TiRuO3 (R3c)

The starting structure is that of BiFeO3 (R3c), with Bi replaced by Ti and Fe replaced by Ru.

The geometry is from PBE (Quantum ESPRESSO, 45 Ry cutoff) under symmetry constraints. Single-point runs followed with LAK (VASP). Values from the machine-learned potential MACE-MPA-0 follow a separate relaxation.

Computing times, on virtual CPUs of a shared server
Method | k-points | One run
PBE (Quantum ESPRESSO) | 8×8×8 | 2 min on 8 CPUs
LAK (VASP) | 8×8×8 | not given
MACE-MPA-0 | n/a | under 1 s on 1 CPU
One run is the wall time to compute the 10-atom cell from scratch, at fixed geometry with those k-points, plus any analysis of its bands, orbitals and charges, which differs between methods.

A machine-learned potential finds that this structure, once disturbed, distorts and gains at least 5 meV per atom.

The crystal is trigonal (R3c). Its primitive cell in POSCAR format:
TiRuO3
1.0
2.4367 1.4069 5.052
-2.4367 1.4069 5.052
0 -2.8137 5.052
O Ti Ru
6 2 2
Direct
0.1287 0.7812 0.4375
0.7812 0.4375 0.1287
0.4375 0.1287 0.7812
0.6287 0.9375 0.2812
0.9375 0.2812 0.6287
0.2812 0.6287 0.9375
0.5249 0.5249 0.5249
0.0249 0.0249 0.0249
0.2047 0.2047 0.2047
0.7047 0.7047 0.7047

At 0 K, MACE-MPA-0 finds it unstable, with imaginary vibration at the zone centre (down to 98i cm⁻¹).

Property | Method and value
Band gap (eV) | PBE gives 0.42, LAK gives 0.66
Formation energy (eV/atom) | PBE gives −1.979, MACE-MPA-0 gives −2.085
Volume per atom (Å³) | PBE gives 10.39, MACE-MPA-0 gives 10.44
Harmonic-mean electron mass (m_e) | LAK gives 1.429
Harmonic-mean hole mass (m_e) | LAK gives 1.08

In PBE the gap is direct; the valence edge is mainly Ru d; the conduction edge is mainly Ti d. LDA in the program VASP disagrees on the harmonic-mean electron mass, giving 2.055 m_e.